LuVPO (Pmma)

This crystal was built from LuVAsO (Pmc21) by replacing As by P.

How was it computed?
Our DFT code relaxed the cell in r2SCAN, with our DFT code's soft PAW datasets, plane waves to 500 eV, Gaussian smearing of 0.02 eV. That geometry also served for the hybrid HSE06 (our DFT code).

Computing times, on virtual CPUs of a shared AMD EPYC server
Method | k-points | One run
r2SCAN (our DFT code) | 5×4×4 | 84 s on 2 CPUs
r2SCAN (VASP) | 5×4×4 | not given
r2SCAN+D3(BJ) (our DFT code) | 5×4×4 | 81 s on 1 CPU
HSE06 (our DFT code) | 3×2×2 | 81 s on 2 CPUs
HSE06 (VASP) | 3×2×2 | not given
PBEsol+DMFT (w2dynamics) | 8×6×6 | not given
One run is the wall time to compute the 16-atom cell from scratch, at fixed geometry with those k-points, plus any analysis of its bands, orbitals and charges, which differs between methods. DMFT's k-points and times are for primitive cells, which can have fewer atoms, and one run covers its bands and all the iterations of its loop.

The formation energy's elemental references include orthorhombic P. Bulk LuVPO was computed with one antiparallel order, which can lower its symmetry. At its relaxed geometry under PBEsol, the parallel order ends about 70 meV per magnetic atom higher, and no other order was tried. That test may not hold for r2SCAN, which finds much larger moments.

What does the calculation predict?
Property | Method and value
Band gap (eV) | r2SCAN gives 0.40, HSE06 gives 1.18
Formation energy (eV/atom) | r2SCAN gives −1.939
Volume per atom (Å³) | r2SCAN gives 16.95
Harmonic-mean hole mass (m_e) | r2SCAN gives 1.34

In r2SCAN the gap is indirect; the valence edge is mainly V d; the conduction edge is mainly Lu d and V d. PBEsol in our DFT code disagrees on the band gap, giving 0.00 eV. Dynamical mean-field theory (PBEsol+DMFT in w2dynamics; U = 5.8 eV and J = 0.64 eV on V d; a static U of 8 eV on O p and 2 eV on P p; no 4f states) describes the paramagnet at 600 K. Such results depend on U and J, and a gap is typically 0.6 eV off. The paramagnet is an insulator, whose states are 74% V d just below the gap and 52% just above. It has a gap of about 0.5 eV and unscreened d moments of up to 2.8 μB.

What is known of its stability?
At 0 K, PBEsol in our DFT code finds it unstable, with imaginary vibration at the zone centre (down to 97i cm⁻¹).

Where are the atoms?
The crystal is orthorhombic (Pmma). Its 16-atom cell in extended XYZ format, in Å:
16
Lattice="0 0 -5.5867 -4.0686 -5.9654 0 -4.0686 5.9654 0" pbc="T T T"
O -6.103 1.485 -5.432
O -2.034 -1.485 -2.638
O -2.034 1.485 -5.432
O -6.103 -1.485 -2.638
V -2.034 -2.983 -4.035
V -2.034 -2.983 -1.242
V -2.034 2.983 -4.035
V -2.034 2.983 -1.242
P -4.069 -4.185 -2.638
P -4.069 -1.78 -5.432
P -4.069 1.78 -2.638
P -4.069 4.185 -5.432
Lu -4.069 -4.964 -5.432
Lu -4.069 -1.001 -2.638
Lu -4.069 1.001 -5.432
Lu -4.069 4.964 -2.638